Trigonal Ni3Zn3Ga from first principles

The starting structure is a calculated one from the Alexandria database (agm005905082).

r2SCAN: meta-GGA DFT (VASP), gave the structure
MACE-MPA-0: machine-learned potential, relaxed for itself

Computing times, on virtual CPUs of a shared Intel Xeon server
Method | k-points | One run
r2SCAN (VASP) | 9×9×9 | not given
r2SCAN (GPAW) | 9×9×9 | 3.4 min on 8 CPUs
SCAN (VASP) | 9×9×9 | not given
MACE-MPA-0 | n/a | under 1 s on 1 CPU
PBEsol+DMFT (w2dynamics) | 10×10×10 | not given
One run is the wall time to compute the 7-atom cell from scratch, at fixed geometry with those k-points, plus any analysis of its bands, orbitals and charges, which differs between methods. DMFT's k-points and times are for primitive cells, which can have fewer atoms, and one run covers its bands and all the iterations of its loop.

The properties listed below are for a state with no moment on Ni. The density of states is a broadened average over interpolated bands, and can be 20% or more from the value at the Fermi level itself.

Method | Formation energy (eV/atom) | Volume per atom (Å³) | Bulk modulus (GPa) | Density of states within 0.4 eV of E_F (states/eV per atom)
r2SCAN | −0.252 | 12.94 | n/a | 0.40
MACE-MPA-0 | −0.261 | 13.50 | 120 | n/a

It has no band gap in r2SCAN, and the states at the Fermi level are mainly Ni d. Dynamical mean-field theory (PBEsol+DMFT in w2dynamics; U = 8.5 eV and J = 0.93 eV on Ni d) describes the paramagnet at 600 K. Such results depend on U and J. The paramagnet is a Fermi liquid. It has a mass enhancement of 1.2 and no large unscreened d moment.

At 0 K, MACE-MPA-0 finds no imaginary vibration in a supercell of 56 atoms.

data_Ni3Zn3Ga
_symmetry_space_group_name_H-M 'R-3m'
_symmetry_Int_Tables_number 166
_cell_length_a 7.976
_cell_length_b 7.976
_cell_length_c 4.933
_cell_angle_alpha 90
_cell_angle_beta 90
_cell_angle_gamma 120
loop_
_atom_site_label
_atom_site_fract_x
_atom_site_fract_y
_atom_site_fract_z
Ni1 0 0.5 0.5
Zn1 0 0.5 0
Ga1 0 0 0